Relaxed structures: SnTe

Hydrostatic pressure was applied to SnTe. The atoms and the lattice relaxed at each pressure.

SnTe (Pm-3m), unstable to distortion according to a learned potential, relaxed in r2SCAN (VASP):
{"group": "Pm-3m", "cell": {"a": 3.883}, "sites": [["Sn", "1a", 0, 0, 0], ["Te", "1b", 0.5, 0.5, 0.5]]}

SnTe (Pm-3m), unstable to distortion according to a learned potential, relaxed in PBEsol (VASP):
{"group": "Pm-3m", "cell": {"a": 3.809}, "sites": [["Sn", "1a", 0, 0, 0], ["Te", "1b", 0.5, 0.5, 0.5]]}

SnTe (Pm-3m), unstable to distortion according to a learned potential, relaxed in WC (Quantum ESPRESSO):
{"group": "Pm-3m", "cell": {"a": 3.813}, "sites": [["Sn", "1a", 0, 0, 0], ["Te", "1b", 0.5, 0.5, 0.5]]}

SnTe (Pm-3m), unstable to distortion according to a learned potential, relaxed in HSE06 (VASP):
{"group": "Pm-3m", "cell": {"a": 3.864}, "sites": [["Sn", "1a", 0, 0, 0], ["Te", "1b", 0.5, 0.5, 0.5]]}

SnTe (Pm-3m), unstable to distortion according to a learned potential, relaxed in HSEsol (VASP):
{"group": "Pm-3m", "cell": {"a": 3.796}, "sites": [["Sn", "1a", 0, 0, 0], ["Te", "1b", 0.5, 0.5, 0.5]]}

SnTe (Pm-3m), at 2 GPa, relaxed in r2SCAN (VASP):
{"group": "Pm-3m", "cell": {"a": 3.829}, "sites": [["Sn", "1a", 0, 0, 0], ["Te", "1b", 0.5, 0.5, 0.5]]}

SnTe (Pm-3m), at 2 GPa, relaxed in PBEsol (VASP):
{"group": "Pm-3m", "cell": {"a": 3.764}, "sites": [["Sn", "1a", 0, 0, 0], ["Te", "1b", 0.5, 0.5, 0.5]]}

SnTe (Pm-3m), at 2 GPa, relaxed in WC (Quantum ESPRESSO):
{"group": "Pm-3m", "cell": {"a": 3.769}, "sites": [["Sn", "1a", 0, 0, 0], ["Te", "1b", 0.5, 0.5, 0.5]]}

SnTe (Pm-3m), at 2 GPa, relaxed in HSE06 (VASP):
{"group": "Pm-3m", "cell": {"a": 3.792}, "sites": [["Sn", "1a", 0, 0, 0], ["Te", "1b", 0.5, 0.5, 0.5]]}

SnTe (Pm-3m), at 2 GPa, relaxed in HSEsol (VASP):
{"group": "Pm-3m", "cell": {"a": 3.756}, "sites": [["Sn", "1a", 0, 0, 0], ["Te", "1b", 0.5, 0.5, 0.5]]}

SnTe (Pm-3m), at 4 GPa, relaxed in r2SCAN (VASP):
{"group": "Pm-3m", "cell": {"a": 3.781}, "sites": [["Sn", "1a", 0, 0, 0], ["Te", "1b", 0.5, 0.5, 0.5]]}

SnTe (Pm-3m), at 4 GPa, relaxed in PBEsol (VASP):
{"group": "Pm-3m", "cell": {"a": 3.726}, "sites": [["Sn", "1a", 0, 0, 0], ["Te", "1b", 0.5, 0.5, 0.5]]}

SnTe (Pm-3m), at 4 GPa, relaxed in WC (Quantum ESPRESSO):
{"group": "Pm-3m", "cell": {"a": 3.731}, "sites": [["Sn", "1a", 0, 0, 0], ["Te", "1b", 0.5, 0.5, 0.5]]}

SnTe (Pm-3m), at 4 GPa, relaxed in HSE06 (VASP):
{"group": "Pm-3m", "cell": {"a": 3.753}, "sites": [["Sn", "1a", 0, 0, 0], ["Te", "1b", 0.5, 0.5, 0.5]]}

SnTe (Pm-3m), at 4 GPa, relaxed in HSEsol (VASP):
{"group": "Pm-3m", "cell": {"a": 3.72}, "sites": [["Sn", "1a", 0, 0, 0], ["Te", "1b", 0.5, 0.5, 0.5]]}

SnTe (Pm-3m), at 8 GPa, relaxed in r2SCAN (VASP):
{"group": "Pm-3m", "cell": {"a": 3.711}, "sites": [["Sn", "1a", 0, 0, 0], ["Te", "1b", 0.5, 0.5, 0.5]]}

SnTe (Pm-3m), at 8 GPa, relaxed in PBEsol (VASP):
{"group": "Pm-3m", "cell": {"a": 3.66}, "sites": [["Sn", "1a", 0, 0, 0], ["Te", "1b", 0.5, 0.5, 0.5]]}

SnTe (Pm-3m), at 8 GPa, relaxed in WC (Quantum ESPRESSO):
{"group": "Pm-3m", "cell": {"a": 3.666}, "sites": [["Sn", "1a", 0, 0, 0], ["Te", "1b", 0.5, 0.5, 0.5]]}

SnTe (Pm-3m), at 8 GPa, relaxed in HSE06 (VASP):
{"group": "Pm-3m", "cell": {"a": 3.691}, "sites": [["Sn", "1a", 0, 0, 0], ["Te", "1b", 0.5, 0.5, 0.5]]}

SnTe (Pm-3m), at 8 GPa, relaxed in HSEsol (VASP):
{"group": "Pm-3m", "cell": {"a": 3.661}, "sites": [["Sn", "1a", 0, 0, 0], ["Te", "1b", 0.5, 0.5, 0.5]]}
